Crystal record: ScTiS (P4/nmm)

This crystal was modelled from ScZrS (P4/nmm) by replacing Zr by Ti.

How was it computed?
Structure relaxed by r2SCAN in a DFT program. Relaxed separately: the hybrid HSE06 and PBEsol.

Computing times, on virtual CPUs of a shared AMD EPYC server
Method | k-points | One run
r2SCAN | 11×11×5 | 81 s on 1 CPU
PBEsol | 11×11×5 | 44 s on 1 CPU
r2SCAN (second run) | 11×11×5 | 49 s on 1 CPU
HSE06 | 9×9×4 | 71 s on 6 CPUs
HISS | 9×9×4 | 61 s on 6 CPUs
One run is the wall time to compute the 6-atom cell from scratch, at fixed geometry with those k-points, plus any analysis of its bands, orbitals and charges, which differs between methods.

r2SCAN tends to overstate a metal's moments. The formation energy's elemental references include the S8 molecule. The plasma energy is the unscreened one, from the bands' slopes on the Fermi surface, which was sampled on a fine grid of its own, and not on the k-mesh. It is not the plasmon's energy, which is shifted by transitions between bands. Among metals that have been measured, Drude fits to optical data mostly come within 10% of such values for simple and noble metals. They are up to about 40% lower for transition metals and their compounds, and lower still for strongly correlated ones. The mean over directions is a root mean square. HSE06 tends to make a metal's bands too wide and its moments too large, so a GGA is often nearer to measurement. The spins were started parallel, and another order may lie lower.

What does the calculation predict?
Method | Formation energy (eV/atom) | Spin moment per atom (μB) | Volume per atom (Å³) | Drude plasma energy (mean over directions), in eV
r2SCAN | −1.379 | 0.24 | 18.14 | 2.35
HSE06 | −1.351 | 0.27 | 17.98 | n/a
PBEsol | −1.260 | 0.08 | 17.38 | 3.16

It has no band gap in r2SCAN, and the states at the Fermi level are mainly Ti d and Sc d. It has none in HSE06 or HISS either.

What is known of its stability?
At 0 K, PBEsol finds no imaginary vibration at the zone centre.

Where are the atoms?
The crystal is tetragonal, P4/nmm (No. 129, origin choice 1), with a = 3.605 Å, c = 8.376 Å. Its sites are S 2c (0, 1/2, 0.138); Sc 2c (1/2, 0, 0.191); Ti 2c (0, 1/2, 0.437).